Relaxed structures: Ge2STe

In Ge2STe, one Ge atom in 16 (next to 1 S) was replaced by Al or Ga. All runs used one cell of 32 atoms, in which the atoms and the lattice relaxed.

Ge2STe (Pmc21), relaxed in r2SCAN+rVV10:
{"group": "Pmc2_1", "cell": {"a": 3.876, "b": 4.616, "c": 11.094}, "sites": [["Ge", "2a", 0, 0.1829, 0.8668], ["Ge", "2b", 0.5, 0.4083, 0.1184], ["S", "2a", 0, 0.265, 0.6541], ["Te", "2b", 0.5, 0.2295, 0.3607]]}

Ge2STe (Pmc21), relaxed in rVV10:
{"group": "Pmc2_1", "cell": {"a": 3.992, "b": 4.656, "c": 11.354}, "sites": [["Ge", "2a", 0, 0.3184, 0.3653], ["Ge", "2b", 0.5, 0.0877, 0.6197], ["S", "2a", 0, 0.2442, 0.1526], ["Te", "2b", 0.5, 0.2644, 0.8625]]}

Al substituting for Ge (next to 1 S) in Ge2STe (Pmc21), 1 in 16, spin-polarized, relaxed in r2SCAN+rVV10:
32
Lattice="-7.7374 4.5294 0.0217 7.7374 4.5294 0.0217 0 -4.5842 -11.2509" pbc="T T T"
Ge -3.865 -0.859 -9.71
Ge 3.865 -0.859 -9.71
Ge 0 -0.847 -9.724
Te -5.806 1.047 -9.717
Te 5.806 1.047 -9.717
Ge 0 3.669 -9.727
Te -1.946 1.053 -9.635
Te 1.946 1.053 -9.635
S 0 -1.227 -7.364
S 0 3.357 -7.366
S -3.893 3.329 -7.325
S 3.893 3.329 -7.325
Ge -5.809 1.767 -7.009
Ge 5.809 1.767 -7.009
Ge -1.933 1.855 -6.917
Ge 1.933 1.855 -6.917
Ge 0 0.663 -4.191
Ge -3.764 0.8 -4.108
Ge 3.764 0.8 -4.108
Te -5.851 3.211 -4.052
Te 5.851 3.211 -4.052
Te -1.893 3.613 -4.112
Te 1.893 3.613 -4.112
Al 0 5.51 -3.711
S 0 1.159 -1.831
S -3.971 5.661 -1.719
S 3.971 5.661 -1.719
Ge -1.893 2.705 -1.426
Ge 1.893 2.705 -1.426
S 0 5.681 -1.443
Ge -2.01 7.159 -1.232
Ge 2.01 7.159 -1.232

Al substituting for Ge (next to 1 S) in Ge2STe (Pmc21), 1 in 16, spin-polarized, relaxed in rVV10:
32
Lattice="-7.9718 4.5617 0.0264 7.9718 4.5617 0.0264 0 -4.6273 -11.5296" pbc="T T T"
Te -5.981 1.092 -9.981
Te 5.981 1.092 -9.981
Ge -3.983 -0.857 -9.923
Ge 0 -0.852 -9.925
Ge 3.983 -0.857 -9.923
Te -2.002 1.09 -9.883
Te 2.002 1.09 -9.883
Ge 0 3.705 -9.938
S 0 -1.205 -7.511
S -4 3.397 -7.477
S 0 3.438 -7.518
S 4 3.397 -7.477
Ge -5.98 1.788 -7.192
Ge 5.98 1.788 -7.192
Ge -1.99 1.887 -7.1
Ge 1.99 1.887 -7.1
Ge 0 0.676 -4.273
Ge -3.879 0.781 -4.2
Ge 3.879 0.781 -4.2
Te -6.038 3.201 -4.175
Te 6.038 3.201 -4.175
Te -1.941 3.596 -4.226
Te 1.941 3.596 -4.226
Al 0 5.497 -3.769
S 0 1.104 -1.851
S -4.089 5.647 -1.746
S 4.089 5.647 -1.746
Ge -1.952 2.689 -1.46
Ge 1.952 2.689 -1.46
S 0 5.679 -1.477
Ge -2.077 7.2 -1.293
Ge 2.077 7.2 -1.293

Ga substituting for Ge (next to 1 S) in Ge2STe (Pmc21), 1 in 16, relaxed in r2SCAN+rVV10:
32
Lattice="-7.737 4.5402 0.0221 7.737 4.5402 0.0221 0 -4.5949 -11.239" pbc="T T T"
Ge -3.866 -0.865 -9.707
Ge 0 -0.852 -9.718
Ge 3.866 -0.865 -9.707
Te -5.806 1.039 -9.691
Te 5.806 1.039 -9.691
Ge 0 3.674 -9.709
Te -1.944 1.047 -9.629
Te 1.944 1.047 -9.629
S 0 -1.233 -7.357
S -3.891 3.328 -7.323
S 0 3.348 -7.347
S 3.891 3.328 -7.323
Ge -5.808 1.777 -6.988
Ge 5.808 1.777 -6.988
Ge -1.935 1.845 -6.918
Ge 1.935 1.845 -6.918
Ge 0 0.72 -4.161
Ge -3.793 0.802 -4.076
Ge 3.793 0.802 -4.076
Te -1.926 3.556 -4.114
Te 1.926 3.556 -4.114
Te -5.835 3.321 -4.039
Te 5.835 3.321 -4.039
Ga 0 5.47 -3.836
S 0 1.178 -1.796
S -3.93 5.68 -1.693
S 3.93 5.68 -1.693
S 0 5.692 -1.484
Ge -1.912 2.713 -1.416
Ge 1.912 2.713 -1.416
Ge -1.963 7.183 -1.238
Ge 1.963 7.183 -1.238

Ga substituting for Ge (next to 1 S) in Ge2STe (Pmc21), 1 in 16, relaxed in rVV10:
32
Lattice="-7.9702 4.5832 0.0288 7.9702 4.5832 0.0288 0 -4.6535 -11.5246" pbc="T T T"
Ge -3.985 -0.864 -9.925
Ge 0 -0.857 -9.928
Ge 3.985 -0.864 -9.925
Te -5.98 1.086 -9.95
Te -2 1.083 -9.886
Te 2 1.083 -9.886
Te 5.98 1.086 -9.95
Ge 0 3.722 -9.924
S 0 -1.205 -7.51
S -3.998 3.404 -7.478
S 0 3.428 -7.504
S 3.998 3.404 -7.478
Ge -5.981 1.816 -7.166
Ge 5.981 1.816 -7.166
Ge -1.991 1.879 -7.11
Ge 1.991 1.879 -7.11
Ge 0 0.74 -4.233
Ge -3.925 0.789 -4.156
Ge 3.925 0.789 -4.156
Te -6.008 3.342 -4.163
Te 6.008 3.342 -4.163
Te -1.994 3.511 -4.232
Te 1.994 3.511 -4.232
Ga 0 5.459 -3.941
S 0 1.124 -1.807
S -4.032 5.671 -1.708
S 4.032 5.671 -1.708
Ge -1.976 2.694 -1.453
Ge 1.976 2.694 -1.453
S 0 5.692 -1.52
Ge -2.012 7.225 -1.296
Ge 2.012 7.225 -1.296
